Computed properties of LuBiAl2O6 (I-42m)

LuBiAl2O6 was modelled from LaScAl2O6 (I-42m; itself made from LaAlO3 by substitution) by replacing Sc by Bi, then replacing La by Lu.

The geometry is from r2SCAN (VASP, 520 eV cutoff) under symmetry constraints. Single-point runs followed with mBJ (VASP). Values from PBEsol (VASP) and the machine-learned potential SevenNet-l3i5+D3(BJ) follow a separate relaxation.

Computing times, on virtual CPUs of a shared server
Method | k-points | One run
r2SCAN (VASP) | 7×7×7 | not given
r2SCAN (GPAW) | 7×7×7 | 4.4 min on 8 CPUs
PBEsol (VASP) | 7×7×7 | not given
mBJ (VASP) | 7×7×7 | not given
SevenNet-l3i5+D3(BJ) | n/a | 1 s on 1 CPU
One run is the wall time to compute the 10-atom cell from scratch, at fixed geometry with those k-points, plus any analysis of its bands, orbitals and charges, which differs between methods.

A machine-learned potential finds that this structure, once disturbed, distorts and gains at least 55 meV per atom. Spin-orbit coupling is left out of the properties listed below, though the crystal holds Bi.

Property | r2SCAN | mBJ | PBEsol | SevenNet-l3i5+D3(BJ)
Band gap (eV) | 3.22 | 3.77 | 2.67 | n/a
Formation energy (eV/atom) | −2.920 | n/a | −2.753 | −2.773
Volume per atom (Å³) | 10.27 | n/a | 10.26 | 10.22
Harmonic-mean electron mass (m_e) | 0.315 | n/a | 0.298 | n/a

In r2SCAN the gap is direct; the valence edge is mainly O p; the conduction edge is mainly Bi p.

At 0 K, SevenNet-l3i5+D3(BJ) finds it unstable, with imaginary vibration at the zone centre (down to 163i cm⁻¹).

Tetragonal, I-42m (No. 121), with a = 5.228 Å, c = 7.518 Å
O 8i (0.306, 0.306, 0.261), 4c (0, 1/2, 0)
Al 4d (0, 1/2, 1/4)
Bi 2b (0, 0, 1/2)
Lu 2a (0, 0, 0)

Lu has 8 O at 2.30 to 2.61 Å.